LaCo5P3 (Cmcm)

The starting structure is Materials Project mp-9552.

Method
VASP relaxed the atoms and the lattice in PBE, with PBE PAW potentials (P, Co, La), a 520 eV cutoff, Gaussian smearing of 0.1 eV and 8×8×2 k-points along the computed cell's own vectors. The spins are collinear and spin–orbit coupling is left out, so no moment has an orbital part. An atom's moment is the part within a sphere round it, so the atoms' moments needn't add up to the cell's.

Computing times, on virtual CPUs of a shared Intel Xeon server
Method | k-points | Work | Runs | Total CPU time
PBE (VASP) | 8×8×2 | 1 cell of 18 atoms, relaxed | 4 | 6.8 h
A total includes any relaxation, mostly from another method's geometry, and further runs for band edges, spin states, other properties or references, whose cells and meshes can differ.

The PBE formation energy is against the pure elements, each relaxed by the same method, and has no fitted corrections. In a test on known compounds, such values lay typically 0.05 eV per atom from measured enthalpies, and over 0.18 in one case of ten. It doesn't show whether the crystal is stable against other compounds.

Structure
The crystal is orthorhombic (Cmcm). Its 18-atom cell in POSCAR format:
LaCo5P3
1.0
1.8142 -5.7308 0
1.8142 5.7308 0
0 0 11.4216
P Co La
6 10 2
Direct
0.6088 0.3912 0.75
0.3912 0.6088 0.25
0.1172 0.8828 0.0375
0.8828 0.1172 0.9625
0.8828 0.1172 0.5375
0.1172 0.8828 0.4625
0.054 0.946 0.6423
0.054 0.946 0.8577
0.6979 0.3021 0.932
0.3021 0.6979 0.068
0.3021 0.6979 0.432
0.6979 0.3021 0.568
0.5 0.5 0
0.5 0.5 0.5
0.946 0.054 0.1423
0.946 0.054 0.3577
0.3377 0.6623 0.75
0.6623 0.3377 0.25

Spin moments in μB, in the same order of atoms:
PBE: 0.00 0.00 0.00 0.00 0.00 0.00 0.00 0.00 0.00 0.00 0.00 0.00 0.00 0.00 0.00 0.00 0.00 0.00

Results
Net spin moment of the 18-atom cell: PBE gives 0.00 μB
Formation energy: PBE gives −0.812 eV/atom
Volume: PBE gives 13.19 Å³ per atom

In PBE the state given has no atom with a moment of 0.1 μB or more, and no gap or one of under 0.1 eV. Its spins started with sizes of 2.5 μB on Co. The crystal was first relaxed from a start with parallel spins, and two other patterns of signs were then tried at that geometry. Both ended with much the same moments as the first. An order that wasn't tried may lie lower. The relaxation kept the symmetry of the atoms and their starting spins. Any distortions of under 0.02 Å were then averaged out.